Relaxed structures: CoAgAl3

In CoAgAl3, one Al atom in 18 (8-fold site) was replaced by Ga or Sn. All runs used one cell of 30 atoms, in which the atoms and the lattice relaxed.

CoAgAl3 (P3m1), relaxed in r2SCAN (our DFT code):
{"group": "P3m1", "cell": {"a": 4.139, "c": 5.126}, "sites": [["Ag", "1c", "2/3", "1/3", 0.8334], ["Al", "1a", 0, 0, 0.078], ["Al", "1b", "1/3", "2/3", 0.6156], ["Al", "1c", "2/3", "1/3", 0.3339], ["Co", "1b", "1/3", "2/3", 0.1392]]}

CoAgAl3 (P3m1), relaxed in GAM (VASP):
{"group": "P3m1", "cell": {"a": 4.165, "c": 5.194}, "sites": [["Ag", "1c", "2/3", "1/3", 0.1664], ["Al", "1a", 0, 0, 0.905], ["Al", "1b", "1/3", "2/3", 0.3936], ["Al", "1c", "2/3", "1/3", 0.6662], ["Co", "1b", "1/3", "2/3", 0.8688]]}

CoAgAl3 (P3m1), relaxed in r2SCAN+SOC (our DFT code):
{"group": "P3m1", "cell": {"a": 4.139, "c": 5.124}, "sites": [["Ag", "1c", "2/3", "1/3", 0.8334], ["Al", "1a", 0, 0, 0.0778], ["Al", "1b", "1/3", "2/3", 0.6157], ["Al", "1c", "2/3", "1/3", 0.334], ["Co", "1b", "1/3", "2/3", 0.1391]]}

CoAgAl3 (P3m1), relaxed in HSE06 (our DFT code):
{"group": "P3m1", "cell": {"a": 4.125, "c": 5.142}, "sites": [["Ag", "1c", "2/3", "1/3", 0.8341], ["Al", "1a", 0, 0, 0.08], ["Al", "1b", "1/3", "2/3", 0.6131], ["Al", "1c", "2/3", "1/3", 0.3333], ["Co", "1b", "1/3", "2/3", 0.1395]]}

Ga substituting for Al (8-fold site) in CoAgAl3 (P3m1), 1 in 18, relaxed in r2SCAN (our DFT code):
{"group": "P31m", "cell": {"a": 7.172, "c": 10.251}, "sites": [["Ag", "3c", 0, 0.6654, 0.417], ["Ag", "3c", 0, 0.6669, 0.9167], ["Al", "1a", 0, 0, 0.8075], ["Al", "2b", "1/3", "2/3", 0.3078], ["Al", "2b", "1/3", "2/3", 0.8079], ["Al", "3c", 0, 0.3337, 0.0379], ["Al", "3c", 0, 0.334, 0.5402], ["Al", "3c", 0, 0.6667, 0.1671], ["Al", "3c", 0, 0.667, 0.6671], ["Co", "1a", 0, 0, 0.069], ["Co", "1a", 0, 0, 0.569], ["Co", "2b", "1/3", "2/3", 0.0696], ["Co", "2b", "1/3", "2/3", 0.5699], ["Ga", "1a", 0, 0, 0.3065]]}

Ga substituting for Al (8-fold site) in CoAgAl3 (P3m1), 1 in 18, relaxed in PBEsol (our DFT code):
{"group": "P31m", "cell": {"a": 7.156, "c": 10.224}, "sites": [["Ag", "3c", 0, 0.3331, 0.9172], ["Ag", "3c", 0, 0.3344, 0.4175], ["Al", "1a", 0, 0, 0.8081], ["Al", "2b", "1/3", "2/3", 0.3084], ["Al", "2b", "1/3", "2/3", 0.8085], ["Al", "3c", 0, 0.333, 0.6675], ["Al", "3c", 0, 0.3331, 0.1676], ["Al", "3c", 0, 0.6661, 0.5386], ["Al", "3c", 0, 0.6663, 0.0368], ["Co", "1a", 0, 0, 0.0688], ["Co", "1a", 0, 0, 0.5685], ["Co", "2b", "1/3", "2/3", 0.0694], ["Co", "2b", "1/3", "2/3", 0.5695], ["Ga", "1a", 0, 0, 0.3071]]}

Ga substituting for Al (8-fold site) in CoAgAl3 (P3m1), 1 in 18, relaxed in GAM (VASP):
{"group": "P31m", "cell": {"a": 7.219, "c": 10.4}, "sites": [["Ag", "3c", 0, 0.6644, 0.5826], ["Ag", "3c", 0, 0.6668, 0.0835], ["Al", "1a", 0, 0, 0.1971], ["Al", "2b", "1/3", "2/3", 0.1967], ["Al", "2b", "1/3", "2/3", 0.6972], ["Al", "3c", 0, 0.3333, 0.9543], ["Al", "3c", 0, 0.3335, 0.4502], ["Al", "3c", 0, 0.6654, 0.8335], ["Al", "3c", 0, 0.6668, 0.3329], ["Co", "1a", 0, 0, 0.4346], ["Co", "1a", 0, 0, 0.9349], ["Co", "2b", "1/3", "2/3", 0.4339], ["Co", "2b", "1/3", "2/3", 0.9349], ["Ga", "1a", 0, 0, 0.6972]]}

Ga substituting for Al (8-fold site) in CoAgAl3 (P3m1), 1 in 18, relaxed in r2SCAN+SOC (our DFT code):
{"group": "P31m", "cell": {"a": 7.171, "c": 10.248}, "sites": [["Ag", "3c", 0, 0.3331, 0.0834], ["Ag", "3c", 0, 0.3346, 0.583], ["Al", "1a", 0, 0, 0.1924], ["Al", "2b", "1/3", "2/3", 0.192], ["Al", "2b", "1/3", "2/3", 0.6922], ["Al", "3c", 0, 0.3331, 0.3329], ["Al", "3c", 0, 0.3333, 0.8329], ["Al", "3c", 0, 0.666, 0.46], ["Al", "3c", 0, 0.6663, 0.9622], ["Co", "1a", 0, 0, 0.4311], ["Co", "1a", 0, 0, 0.931], ["Co", "2b", "1/3", "2/3", 0.4301], ["Co", "2b", "1/3", "2/3", 0.9304], ["Ga", "1a", 0, 0, 0.6934]]}

Ga substituting for Al (8-fold site) in CoAgAl3 (P3m1), 1 in 18, relaxed in HSE06 (our DFT code):
{"group": "P31m", "cell": {"a": 7.147, "c": 10.288}, "sites": [["Ag", "3c", 0, 0.3338, 0.917], ["Ag", "3c", 0, 0.3345, 0.4174], ["Al", "1a", 0, 0, 0.8069], ["Al", "2b", "1/3", "2/3", 0.3065], ["Al", "2b", "1/3", "2/3", 0.8064], ["Al", "3c", 0, 0.333, 0.6668], ["Al", "3c", 0, 0.3333, 0.1667], ["Al", "3c", 0, 0.6661, 0.5411], ["Al", "3c", 0, 0.6665, 0.0389], ["Co", "1a", 0, 0, 0.0682], ["Co", "1a", 0, 0, 0.5702], ["Co", "2b", "1/3", "2/3", 0.0699], ["Co", "2b", "1/3", "2/3", 0.57], ["Ga", "1a", 0, 0, 0.3054]]}

Sn substituting for Al (8-fold site) in CoAgAl3 (P3m1), 1 in 18, relaxed in r2SCAN (our DFT code):
{"group": "P31m", "cell": {"a": 7.211, "c": 10.286}, "sites": [["Ag", "3c", 0, 0.3343, 0.9157], ["Ag", "3c", 0, 0.3461, 0.4184], ["Al", "1a", 0, 0, 0.8084], ["Al", "2b", "1/3", "2/3", 0.3066], ["Al", "2b", "1/3", "2/3", 0.8077], ["Al", "3c", 0, 0.3335, 0.6677], ["Al", "3c", 0, 0.3435, 0.1639], ["Al", "3c", 0, 0.667, 0.5462], ["Al", "3c", 0, 0.6687, 0.0346], ["Co", "1a", 0, 0, 0.0635], ["Co", "1a", 0, 0, 0.5712], ["Co", "2b", "1/3", "2/3", 0.0691], ["Co", "2b", "1/3", "2/3", 0.5711], ["Sn", "1a", 0, 0, 0.3085]]}

Sn substituting for Al (8-fold site) in CoAgAl3 (P3m1), 1 in 18, relaxed in PBEsol (our DFT code):
{"group": "P31m", "cell": {"a": 7.194, "c": 10.26}, "sites": [["Ag", "3c", 0, 0.6542, 0.5811], ["Ag", "3c", 0, 0.6658, 0.0838], ["Al", "1a", 0, 0, 0.1912], ["Al", "2b", "1/3", "2/3", 0.1917], ["Al", "2b", "1/3", "2/3", 0.6926], ["Al", "3c", 0, 0.3313, 0.9665], ["Al", "3c", 0, 0.3328, 0.4554], ["Al", "3c", 0, 0.6562, 0.8355], ["Al", "3c", 0, 0.6665, 0.3319], ["Co", "1a", 0, 0, 0.4292], ["Co", "1a", 0, 0, 0.9367], ["Co", "2b", "1/3", "2/3", 0.4293], ["Co", "2b", "1/3", "2/3", 0.9312], ["Sn", "1a", 0, 0, 0.6913]]}

Sn substituting for Al (8-fold site) in CoAgAl3 (P3m1), 1 in 18, relaxed in GAM (VASP):
{"group": "P31m", "cell": {"a": 7.253, "c": 10.435}, "sites": [["Ag", "3c", 0, 0.3339, 0.9156], ["Ag", "3c", 0, 0.347, 0.4191], ["Al", "1a", 0, 0, 0.8032], ["Al", "2b", "1/3", "2/3", 0.301], ["Al", "2b", "1/3", "2/3", 0.8032], ["Al", "3c", 0, 0.3339, 0.6678], ["Al", "3c", 0, 0.3419, 0.164], ["Al", "3c", 0, 0.6678, 0.5551], ["Al", "3c", 0, 0.6684, 0.0426], ["Co", "1a", 0, 0, 0.0602], ["Co", "1a", 0, 0, 0.5668], ["Co", "2b", "1/3", "2/3", 0.0644], ["Co", "2b", "1/3", "2/3", 0.5674], ["Sn", "1a", 0, 0, 0.3051]]}

Sn substituting for Al (8-fold site) in CoAgAl3 (P3m1), 1 in 18, relaxed in r2SCAN+SOC (our DFT code):
{"group": "P31m", "cell": {"a": 7.209, "c": 10.286}, "sites": [["Ag", "3c", 0, 0.3343, 0.9157], ["Ag", "3c", 0, 0.346, 0.4185], ["Al", "1a", 0, 0, 0.8085], ["Al", "2b", "1/3", "2/3", 0.3067], ["Al", "2b", "1/3", "2/3", 0.8077], ["Al", "3c", 0, 0.3335, 0.6677], ["Al", "3c", 0, 0.3435, 0.164], ["Al", "3c", 0, 0.6669, 0.5461], ["Al", "3c", 0, 0.6687, 0.0344], ["Co", "1a", 0, 0, 0.0635], ["Co", "1a", 0, 0, 0.5711], ["Co", "2b", "1/3", "2/3", 0.0692], ["Co", "2b", "1/3", "2/3", 0.571], ["Sn", "1a", 0, 0, 0.3085]]}

Sn substituting for Al (8-fold site) in CoAgAl3 (P3m1), 1 in 18, relaxed in HSE06 (our DFT code):
{"group": "P31m", "cell": {"a": 7.19, "c": 10.302}, "sites": [["Ag", "3c", 0, 0.6543, 0.5811], ["Ag", "3c", 0, 0.6651, 0.084], ["Al", "1a", 0, 0, 0.1923], ["Al", "2b", "1/3", "2/3", 0.1938], ["Al", "2b", "1/3", "2/3", 0.6946], ["Al", "3c", 0, 0.3309, 0.9643], ["Al", "3c", 0, 0.333, 0.4532], ["Al", "3c", 0, 0.6567, 0.8365], ["Al", "3c", 0, 0.6666, 0.3326], ["Co", "1a", 0, 0, 0.4288], ["Co", "1a", 0, 0, 0.9364], ["Co", "2b", "1/3", "2/3", 0.4289], ["Co", "2b", "1/3", "2/3", 0.9305], ["Sn", "1a", 0, 0, 0.6921]]}
